Relaxed structures: HfSSe

Biaxial strain was applied to a sheet of HfSSe in its plane. Positive strain is tensile. Only the atoms relaxed in the strained cells.

A sheet of HfSSe, relaxed in r2SCAN (VASP):
12
Lattice="3.7032 0 0 0 12.8058 0 0 0 16.2391" pbc="T T F"
Se 0 2.085 6.523
Se 1.852 5.333 6.491
Se 0 8.593 6.56
S 1.852 11.738 6.799
Hf 1.852 3.198 8.102
Hf 0 6.4 8.096
Hf 0 0.004 8.178
Hf 1.852 9.608 8.173
S 1.852 1.117 9.543
S 0 4.268 9.47
S 1.852 7.426 9.492
Se 0 10.663 9.774

A sheet of HfSSe, relaxed in PBEsol (VASP):
12
Lattice="3.6517 0 0 0 12.6179 0 0 0 16.2391" pbc="T T F"
Se 0 2.061 6.507
Se 1.826 5.254 6.48
Se 0 8.461 6.539
S 1.826 11.568 6.771
Hf 1.826 3.15 8.112
Hf 0 6.305 8.106
Hf 0 0.003 8.171
Hf 1.826 9.467 8.166
S 0 4.204 9.495
S 1.826 7.321 9.512
S 1.826 1.094 9.558
Se 0 10.508 9.783

A sheet of HfSSe, -1% biaxial strain in its plane, relaxed in r2SCAN (VASP):
12
Lattice="3.6661 0 0 0 12.678 0 0 0 16.2391" pbc="T T F"
Se 0 2.061 6.507
Se 1.833 5.28 6.472
Se 0 8.51 6.545
S 1.833 11.621 6.785
Hf 1.833 3.166 8.098
Hf 0 6.336 8.092
Hf 0 0.004 8.181
Hf 1.833 9.511 8.175
S 0 4.225 9.483
S 1.833 7.349 9.508
S 1.833 1.109 9.56
Se 0 10.557 9.792

A sheet of HfSSe, -1% biaxial strain in its plane, relaxed in PBEsol (VASP):
12
Lattice="3.6152 0 0 0 12.4916 0 0 0 16.2391" pbc="T T F"
Se 0 2.035 6.49
Se 1.808 5.202 6.46
Se 0 8.381 6.525
S 1.808 11.453 6.759
Hf 1.808 3.119 8.106
Hf 0 6.243 8.1
Hf 0 0.003 8.176
Hf 1.808 9.372 8.17
S 0 4.162 9.507
S 1.808 7.243 9.527
S 1.808 1.087 9.576
Se 0 10.403 9.803

A sheet of HfSSe, +1% biaxial strain in its plane, relaxed in r2SCAN (VASP):
12
Lattice="3.7402 0 0 0 12.9341 0 0 0 16.2391" pbc="T T F"
Se 0 2.111 6.54
Se 1.87 5.386 6.512
Se 0 8.674 6.574
S 1.87 11.855 6.811
Hf 1.87 3.229 8.108
Hf 0 6.463 8.102
Hf 0 0.004 8.172
Hf 1.87 9.704 8.167
S 1.87 1.124 9.524
S 0 4.31 9.458
S 1.87 7.505 9.477
Se 0 10.77 9.753

A sheet of HfSSe, +1% biaxial strain in its plane, relaxed in PBEsol (VASP):
12
Lattice="3.6882 0 0 0 12.7439 0 0 0 16.2391" pbc="T T F"
Se 0 2.087 6.524
Se 1.844 5.307 6.501
Se 0 8.541 6.554
S 1.844 11.684 6.785
Hf 1.844 3.181 8.117
Hf 0 6.368 8.111
Hf 0 0.004 8.166
Hf 1.844 9.562 8.162
S 1.844 1.101 9.539
S 0 4.245 9.481
S 1.844 7.398 9.496
Se 0 10.613 9.763

A sheet of HfSSe, +2% biaxial strain in its plane, relaxed in r2SCAN (VASP):
12
Lattice="3.7772 0 0 0 13.0621 0 0 0 16.2391" pbc="T T F"
Se 1.889 5.44 6.533
Se 0 2.137 6.557
Se 0 8.756 6.589
S 1.889 11.973 6.824
Hf 1.889 3.26 8.113
Hf 0 6.526 8.108
Hf 0 0.004 8.167
Hf 1.889 9.801 8.163
S 0 4.352 9.445
S 1.889 1.132 9.506
S 1.889 7.583 9.461
Se 0 10.877 9.733

A sheet of HfSSe, +2% biaxial strain in its plane, relaxed in PBEsol (VASP):
12
Lattice="3.7248 0 0 0 12.8701 0 0 0 16.2391" pbc="T T F"
Se 0 2.111 6.54
Se 1.862 5.359 6.52
Se 0 8.623 6.57
S 1.862 11.799 6.8
Hf 1.862 3.213 8.121
Hf 0 6.431 8.115
Hf 0 0.005 8.163
Hf 1.862 9.657 8.159
S 1.862 1.109 9.52
S 0 4.287 9.467
S 1.862 7.475 9.479
Se 0 10.718 9.744
